Hexagonal BiTaN2S from first principles

The starting structure is that of Zr2N2S (P6_3/mmc), with Zr replaced by equal parts of Bi and Ta in one ordered arrangement.

Method
The geometry is from r2SCAN (VASP, 520 eV cutoff) under symmetry constraints. Values from PBEsol (VASP) and the machine-learned potential PET-MAD-S 1.6 follow a separate relaxation.

Computing times, on virtual CPUs of a shared Intel Xeon server
Method | k-points | One run
r2SCAN (VASP) | 11×11×3 | not given
r2SCAN (GPAW) | 11×11×3 | 3.3 min on 8 CPUs
PBEsol (VASP) | 11×11×3 | not given
LAK (VASP) | 11×11×3 | not given
PET-MAD-S 1.6 | n/a | under 1 s on 1 CPU
One run is the wall time to compute the 10-atom cell from scratch, at fixed geometry with those k-points, plus any analysis of its bands, orbitals and charges, which differs between methods.

The formation energy's elemental references include the S8 molecule. The density of states is a broadened average over interpolated bands, and can be 20% or more from the value at the Fermi level itself.

Properties
Property | Method and value
Formation energy (eV/atom) | r2SCAN gives −0.451, PBEsol gives −0.441, PET-MAD-S 1.6 gives −0.484
Bulk modulus (GPa) | PET-MAD-S 1.6 gives 155
Density of states within 0.4 eV of E_F (states/eV per atom) | r2SCAN gives 0.12, PBEsol gives 0.16

Stability
At 0 K, PET-MAD-S 1.6 finds it unstable, with imaginary vibration at the zone centre (down to 79i cm⁻¹).

Structure
The crystal is hexagonal (P-6m2). Its primitive cell in extended XYZ format, in Å:
10
Lattice="1.7946 3.1084 0 -3.5893 0 0 0 0 14.0116" pbc="T T T"
N -1.795 1.036 3.87
N 0 2.072 11.979
N 0 2.072 2.032
N -1.795 1.036 10.142
S 0 0 0
S 0 0 7.006
Ta -1.795 1.036 12.145
Ta -1.795 1.036 1.867
Bi 0 2.072 4.947
Bi 0 2.072 9.065